Crystal record: Hg7STe6 (R-3m)

Hg7STe6 was derived from Pb7STe6 (R-3m; itself made from PbTe by substitution) by replacing Pb by Sn, then replacing Sn by Hg.

Structure relaxed by r2SCAN in our DFT code. Relaxed separately: PBEsol (our DFT code) and the machine-learned potential SevenNet-0.

Computing times, on virtual CPUs of a shared AMD EPYC server
Method | k-points | One run
r2SCAN (our DFT code) | 8×8×8 | 2.4 min on 2 CPUs
PBEsol (our DFT code) | 8×8×8 | 82 s on 2 CPUs
r2SCAN+SOC (our DFT code) | 8×8×8 | 87 s on 8 CPUs
TASK (VASP) | 8×8×8 | not given
HSE06 (our DFT code) | 5×5×5 | 42 s on 16 CPUs
SevenNet-0 | n/a | under 1 s on 1 CPU
One run is the wall time to compute the 14-atom cell from scratch, at fixed geometry with those k-points, plus any analysis of its bands, orbitals and charges, which differs between methods.

A machine-learned potential finds that this structure, once disturbed, distorts and gains at least 119 meV per atom. The formation energy's elemental references include the S8 molecule. The density of states is a broadened average over interpolated bands, and can be 20% or more from the value at the Fermi level itself.

The crystal is trigonal (R-3m). Its primitive cell in extended XYZ format, in Å:
14
Lattice="2.1199 3.6718 0 -2.1199 3.6718 0 0 -2.4479 24.4615" pbc="T T T"
S 0 2.448 12.231
Te 0 2.448 22.67
Te 0 4.896 19.088
Te 0 0 15.515
Te 0 4.896 8.947
Te 0 0 5.373
Te 0 2.448 1.792
Hg 0 0 20.867
Hg 0 2.448 17.26
Hg 0 4.896 13.696
Hg 0 0 10.765
Hg 0 2.448 7.202
Hg 0 4.896 3.595
Hg 0 0 0

Formation energy (eV/atom): r2SCAN gives −0.043, PBEsol gives −0.056, SevenNet-0 gives −0.024
Volume per atom (Å³): r2SCAN gives 27.20, PBEsol gives 26.05, SevenNet-0 gives 28.07
Density of states within 0.4 eV of E_F (states/eV per atom): r2SCAN gives 0.46, PBEsol gives 0.48
Highest phonon at Γ (cm⁻¹): r2SCAN gives 152, PBEsol gives 153, SevenNet-0 gives 117

It has no band gap in r2SCAN. With 11×11×11 k-points in place of 8×8×8, r2SCAN gives a density of states within 0.4 eV of E_F of 0.51 states/eV per atom.

At 0 K, r2SCAN finds it unstable, with imaginary vibration at the zone centre (down to 98i cm⁻¹).